Relaxed structures: Pt12Ni3Cu

The amount of Ag in Pt12Ni3Cu was varied, by putting it in place of one Pt atom (site 3 of 5) in cells of 32 and 16 atoms. In each cell the atoms and the lattice relaxed.

Pt12Ni3Cu (P4/mmm), spin-polarized, relaxed in HSE06 (doubtful):
{"group": "P4/mmm", "cell": {"a": 3.876, "c": 15.324}, "sites": [["Cu", "1b", 0, 0, 0.5], ["Ni", "1a", 0, 0, 0], ["Ni", "2g", 0, 0, 0.2503], ["Pt", "1c", 0.5, 0.5, 0], ["Pt", "1d", 0.5, 0.5, 0.5], ["Pt", "2h", 0.5, 0.5, 0.2502], ["Pt", "4i", 0, 0.5, 0.1248], ["Pt", "4i", 0, 0.5, 0.3751]]}

Ag substituting for Pt (site 3 of 5) in Pt12Ni3Cu (P4/mmm), 4.17% Ag, spin-polarized, relaxed in PBEsol:
{"group": "I4mm", "cell": {"a": 5.412, "c": 30.735}, "sites": [["Ag", "2a", 0, 0, 0.1247], ["Cu", "4b", 0, 0.5, 0.2501], ["Ni", "4b", 0, 0.5, 0], ["Ni", "4b", 0, 0.5, 0.1244], ["Ni", "4b", 0, 0.5, 0.3756], ["Pt", "2a", 0, 0, 0.0002], ["Pt", "2a", 0, 0, 0.2498], ["Pt", "2a", 0, 0, 0.3751], ["Pt", "2a", 0, 0, 0.4989], ["Pt", "2a", 0, 0, 0.6249], ["Pt", "2a", 0, 0, 0.751], ["Pt", "2a", 0, 0, 0.8754], ["Pt", "8c", 0.2489, 0.2489, 0.5618], ["Pt", "8c", 0.2491, 0.2491, 0.6875], ["Pt", "8c", 0.2497, 0.2497, 0.3131], ["Pt", "8c", 0.2497, 0.2497, 0.9375]]}

Ag substituting for Pt (site 3 of 5) in Pt12Ni3Cu (P4/mmm), 8.33% Ag, spin-polarized, relaxed in PBEsol:
16
Lattice="3.8381 0 0 0 3.8381 0 0 0 15.3282" pbc="T T T"
Pt 1.919 0 1.874
Pt 0 1.919 1.874
Ni 0 0 3.814
Ag 1.919 1.919 3.825
Pt 1.919 0 5.769
Pt 0 1.919 5.769
Cu 0 0 7.673
Pt 1.919 1.919 7.687
Pt 1.919 0 9.601
Pt 0 1.919 9.601
Ni 0 0 11.516
Pt 1.919 1.919 11.502
Pt 1.919 0 13.41
Pt 0 1.919 13.41
Ni 0 0 15.326
Pt 1.919 1.919 15.302
